Computed properties of Au4NiCd (P4/mmm)

This crystal was derived from Pt4NiZn (P4/mmm) by replacing Zn by Cd, then replacing Pt by Au.

PBEsol: plane-wave DFT (VASP), gave the structure
HSE06: hybrid DFT (our DFT code), at the PBEsol geometry
MACE-MPA-0: machine-learned potential, relaxed for itself
LDA: plane-wave DFT (our DFT code), relaxed for itself

Computing times, on virtual CPUs of a shared AMD EPYC server
Method | k-points | One run
PBEsol (VASP) | 13×13×3 | not given
LDA (our DFT code) | 13×13×3 | 19 s on 1 CPU
r2SCAN (Quantum ESPRESSO) | 13×13×3 | not given
MS-B86bl (VASP) | 13×13×3 | not given
HSE06 (our DFT code) | 11×11×3 | 33 s on 6 CPUs
MACE-MPA-0 | n/a | under 1 s on 1 CPU
One run is the wall time to compute the 6-atom cell from scratch, at fixed geometry with those k-points, plus any analysis of its bands, orbitals and charges, which differs between methods.

The properties listed below are for a state with no moment on Ni. HSE06 tends to make a metal's bands too wide and its moments too large, so a GGA is often nearer to measurement. The density of states is a broadened average over interpolated bands, and can be 20% or more from the value at the Fermi level itself.

The crystal is tetragonal (P4/mmm). Its primitive cell in extended XYZ format, in Å:
6
Lattice="2.9555 0 0 0 2.9555 0 0 0 11.1435" pbc="T T T"
Ni 0 0 0
Cd 1.478 1.478 5.572
Au 0 0 3.547
Au 0 0 7.596
Au 1.478 1.478 1.566
Au 1.478 1.478 9.577

Formation energy (eV/atom): PBEsol gives −0.038, MACE-MPA-0 gives −0.019, LDA gives −0.044
Volume per atom (Å³): PBEsol gives 16.22, MACE-MPA-0 gives 17.28, LDA gives 15.74
Bulk modulus (GPa): MACE-MPA-0 gives 117
Density of states at E_F (states/eV per atom): PBEsol gives 0.41, HSE06 gives 0.29, LDA gives 0.40

It has no band gap in PBEsol, and the states at the Fermi level are mainly Ni d and Au d. It has none in HSE06 either.

At 0 K, MACE-MPA-0 finds no imaginary vibration in a supercell of 24 atoms.